BaYLiS3 (P21/m)

This crystal was modelled from BaYCuSe3 (P21/m) by replacing Cu by Li, then replacing Se by S.

We optimised the atoms and lattice with plane-wave HSE06 in VASP, keeping the symmetry. We then ran G0W0@PBE (ABINIT) on the result. For comparison we relaxed it with r2SCAN (VASP).

Computing times, on virtual CPUs of a shared Intel Xeon server
Method | k-points | One run
HSE06 (VASP) | 2×4×2 | not given
r2SCAN (VASP) | 3×6×3 | not given
LAK (VASP) | 3×6×3 | not given
TASK (GPAW) | 3×6×3 | 8.5 min on 4 CPUs
B1WC (VASP) | 2×3×2 | not given
G0W0@PBE (ABINIT) | 1×3×1 | not given
evGW0@r2SCAN (VASP) | 2×3×2 | not given
One run is the wall time to compute the 12-atom cell from scratch, at fixed geometry with those k-points, plus any analysis of its bands, orbitals and charges, which differs between methods. Semilocal runs correct the energies, forces and stresses of HSE06 (VASP) for a coarse k-mesh, and a single run's time leaves them out.

The G0W0@PBE gap is rough, as its k-mesh is coarse. The formation energy's elemental references include the S8 molecule. The HSE06 k-mesh is coarse, which can put its gap about 0.05 eV off.

Band gap (eV): HSE06 gives 2.70, G0W0@PBE gives 3.07, r2SCAN gives 2.15
Formation energy (eV/atom): HSE06 gives −2.143, r2SCAN gives −2.252
Volume per atom (Å³): HSE06 gives 24.62, r2SCAN gives 24.80
Harmonic-mean electron mass (m_e): HSE06 gives 0.455, r2SCAN gives 0.478

In HSE06 the gap is nearly direct; the valence edge is mainly S p; the conduction edge is mainly Y d. The self-consistent evGW0@r2SCAN in the program VASP gives a band gap of 3.30 eV.

At 0 K, the machine-learned potential MACE-MPA-0 finds no imaginary vibration in a supercell of 24 atoms.

data_BaYLiS3
_symmetry_space_group_name_H-M 'P21/m'
_symmetry_Int_Tables_number 11
_cell_length_a 8.525
_cell_length_b 4.061
_cell_length_c 8.833
_cell_angle_alpha 90
_cell_angle_beta 104.99
_cell_angle_gamma 90
loop_
_atom_site_label
_atom_site_fract_x
_atom_site_fract_y
_atom_site_fract_z
Li1 0.0853 0.75 0.5911
S1 0.8804 0.25 0.1335
S2 0.4493 0.25 0.1613
S3 0.2027 0.25 0.5245
Y1 0.33 0.25 0.839
Ba1 0.1927 0.75 0.2416